Relaxed structures: CrSb

The crystal structure of CrSb was changed from P63/mmc to zinc blende, Pnma or wurtzite. The composition was held, and the atoms and the lattice relaxed within each structure's symmetry.

CrSb (F-43m), spin-polarized, unstable to distortion according to a learned potential, relaxed in PBE (VASP):
{"group": "F-43m", "cell": {"a": 6.129}, "sites": [["Cr", "4a", 0, 0, 0], ["Sb", "4d", 0.25, 0.25, 0.75]]}

CrSb (P63/mmc), started as wurtzite, spin-polarized, relaxed in PBE (VASP):
{"group": "P6_3/mmc", "cell": {"a": 4.698, "c": 5.379}, "sites": [["Cr", "2d", "1/3", "2/3", 0.75], ["Sb", "2c", "1/3", "2/3", 0.25]]}
